Relaxed structures: SiGe

In SiGe, every Si atom was replaced by Ti, Sn or Ta. Each began in the structure of SiGe, and the atoms and the lattice relaxed within its symmetry.

SiGe (P63mc), relaxed in TPSS (VASP):
{"group": "P6_3mc", "cell": {"a": 3.891, "c": 6.427}, "sites": [["Ge", "2b", "1/3", "2/3", 0.0005], ["Si", "2b", "1/3", "2/3", 0.3745]]}

TiGe (P63/mmc), relaxed in r2SCAN (VASP):
{"group": "P6_3/mmc", "cell": {"a": 4.428, "c": 5.04}, "sites": [["Ge", "2d", "1/3", "2/3", 0.75], ["Ti", "2c", "1/3", "2/3", 0.25]]}

TiGe (P63/mmc), relaxed in TPSS (VASP):
{"group": "P6_3/mmc", "cell": {"a": 4.385, "c": 5.017}, "sites": [["Ge", "2d", "1/3", "2/3", 0.75], ["Ti", "2c", "1/3", "2/3", 0.25]]}

SnGe (P63mc), relaxed in TPSS (VASP):
{"group": "P6_3mc", "cell": {"a": 4.313, "c": 7.094}, "sites": [["Ge", "2b", "1/3", "2/3", 0.0002], ["Sn", "2b", "1/3", "2/3", 0.3748]]}

TaGe (P63/mmc), unstable to distortion according to a learned potential, relaxed in TPSS (VASP):
{"group": "P6_3/mmc", "cell": {"a": 4.425, "c": 5.074}, "sites": [["Ge", "2d", "1/3", "2/3", 0.75], ["Ta", "2c", "1/3", "2/3", 0.25]]}
